Relaxed structures: HgZnSTe

The amount of Al in HgZnSTe was varied, by putting it in place of one Hg atom in cells of 32 and 16 atoms. In each cell the atoms and the lattice relaxed.

HgZnSTe (P-4m2), relaxed in SG4 (VASP):
{"group": "P-4m2", "cell": {"a": 4.198, "c": 11.989}, "sites": [["Hg", "2g", 0, 0.5, 0.6517], ["S", "2f", 0.5, 0.5, 0.225], ["Te", "1a", 0, 0, 0], ["Te", "1d", 0, 0, 0.5], ["Zn", "2g", 0, 0.5, 0.1285]]}

Al substituting for Hg in HgZnSTe (P-4m2), 12.5% Al, relaxed in r2SCAN (VASP):
32
Lattice="0 8.421 0 -8.5219 0 0 4.261 4.2105 12.0202" pbc="T T T"
Te -8.476 4.211 0.099
Te -4.307 4.211 0.099
Zn -4.251 2.036 1.561
Zn -0.01 2.036 1.561
Zn -4.251 6.385 1.561
Zn -0.01 6.385 1.561
S -2.13 2.062 2.676
S -2.13 6.359 2.676
S -6.391 1.89 2.813
S -6.391 6.531 2.813
Hg -2.13 4.211 4.093
Al -6.391 8.421 4.103
Hg -6.391 4.211 4.311
Hg -2.13 8.421 4.258
Te -4.412 8.421 5.84
Te 0.151 8.421 5.84
Te -4.192 4.211 6.008
Te -0.069 4.211 6.008
Hg -4.302 6.313 7.834
Hg 0.041 6.313 7.834
Hg -4.302 10.529 7.834
Hg 0.041 10.529 7.834
S -2.13 6.372 9.271
S -2.13 10.47 9.271
S 2.13 6.367 9.351
S 2.13 10.475 9.351
Zn -2.13 4.211 10.388
Zn 2.13 4.211 10.455
Zn -2.13 8.421 10.505
Zn 2.13 8.421 10.615
Te -4.245 4.211 11.947
Te -0.016 4.211 11.947

Al substituting for Hg in HgZnSTe (P-4m2), 12.5% Al, relaxed in PBEsol (VASP):
32
Lattice="0 8.3705 0 -8.4528 0 0 4.2264 4.1852 11.9084" pbc="T T T"
Te -8.406 4.185 0.09
Te -4.274 4.185 0.09
Zn -4.228 2.03 1.552
Zn 0.002 2.03 1.552
Zn -4.228 6.341 1.552
Zn 0.002 6.341 1.552
S -2.113 2.053 2.652
S -2.113 6.317 2.652
S -6.34 1.914 2.802
S -6.34 6.456 2.802
Hg -2.113 4.185 4.04
Al -6.34 8.37 4.078
Hg -2.113 8.37 4.193
Hg -6.34 4.185 4.29
Te -4.36 8.37 5.808
Te 0.134 8.37 5.808
Te -4.145 4.185 5.957
Te -0.082 4.185 5.957
Hg -4.272 6.281 7.758
Hg 0.046 6.281 7.758
Hg -4.272 10.46 7.758
Hg 0.046 10.46 7.758
S -2.113 6.33 9.168
S -2.113 10.411 9.168
S 2.113 6.323 9.26
S 2.113 10.418 9.26
Zn -2.113 4.185 10.274
Zn 2.113 4.185 10.364
Zn -2.113 8.37 10.389
Zn 2.113 8.37 10.505
Te -4.202 4.185 11.842
Te -0.024 4.185 11.842

Al substituting for Hg in HgZnSTe (P-4m2), 12.5% Al, relaxed in SG4 (VASP):
32
Lattice="0 8.3643 0 -8.4518 0 0 4.2259 4.1821 11.8813" pbc="T T T"
Te -8.401 4.182 0.096
Te -4.277 4.182 0.096
Zn -4.238 2.023 1.553
Zn 0.012 2.023 1.553
Zn -4.238 6.342 1.553
Zn 0.012 6.342 1.553
S -2.113 2.038 2.632
S -2.113 6.326 2.632
S -6.339 1.917 2.805
S -6.339 6.447 2.805
Hg -2.113 4.182 3.977
Al -6.339 8.364 4.064
Hg -2.113 8.364 4.189
Hg -6.339 4.182 4.327
Te -4.365 8.364 5.793
Te 0.139 8.364 5.793
Te -4.113 4.182 5.939
Te -0.113 4.182 5.939
Hg -4.278 6.274 7.744
Hg 0.052 6.274 7.744
Hg -4.278 10.455 7.744
Hg 0.052 10.455 7.744
S -2.113 6.328 9.141
S -2.113 10.401 9.141
S 2.113 6.319 9.246
S 2.113 10.409 9.246
Zn -2.113 4.182 10.231
Zn 2.113 4.182 10.343
Zn -2.113 8.364 10.363
Zn 2.113 8.364 10.492
Te -4.194 4.182 11.809
Te -0.032 4.182 11.809

Al substituting for Hg in HgZnSTe (P-4m2), 25% Al, relaxed in r2SCAN (VASP):
16
Lattice="-4.3082 4.1897 0 -4.3082 -4.1897 0 4.3082 0 11.8943" pbc="T T T"
Te -4.26 0 0.034
Te -0.049 0 0.034
Zn -4.308 -2.095 1.58
Zn -4.308 2.095 1.58
S -2.154 -2.288 2.756
S -2.154 2.288 2.756
Al -6.462 0 4.003
Hg -2.154 0 4.301
Te -4.51 0 5.762
Te 0.202 0 5.762
Hg 0 -2.095 7.753
Hg 0 2.095 7.753
S -2.154 -2.06 9.207
S -2.154 2.06 9.207
Zn 2.154 0 10.334
Zn -2.154 0 10.44

Al substituting for Hg in HgZnSTe (P-4m2), 25% Al, relaxed in PBEsol (VASP):
16
Lattice="-4.2538 4.169 0 -4.2538 -4.169 0 4.2538 0 11.8168" pbc="T T T"
Te -4.208 0 0.034
Te -0.046 0 0.034
Zn -4.254 -2.085 1.574
Zn -4.254 2.085 1.574
S -2.127 -2.255 2.748
S -2.127 2.255 2.748
Al -6.381 0 4.003
Hg -2.127 0 4.209
Te -4.422 0 5.753
Te 0.168 0 5.753
Hg 0 -2.085 7.691
Hg 0 2.085 7.691
S -2.127 -2.05 9.14
S -2.127 2.05 9.14
Zn 2.127 0 10.257
Zn -2.127 0 10.367

Al substituting for Hg in HgZnSTe (P-4m2), 25% Al, relaxed in SG4 (VASP):
16
Lattice="-4.2642 4.158 0 -4.2642 -4.158 0 4.2642 0 11.7781" pbc="T T T"
Te -4.217 0 0.033
Te -0.047 0 0.033
Zn -4.264 -2.079 1.579
Zn -4.264 2.079 1.579
S -2.132 -2.243 2.733
S -2.132 2.243 2.733
Al -6.396 0 3.971
Hg -2.132 0 4.22
Te -4.447 0 5.724
Te 0.183 0 5.724
Hg 0 -2.079 7.675
Hg 0 2.079 7.675
S -2.132 -2.043 9.106
S -2.132 2.043 9.106
Zn 2.132 0 10.219
Zn -2.132 0 10.336
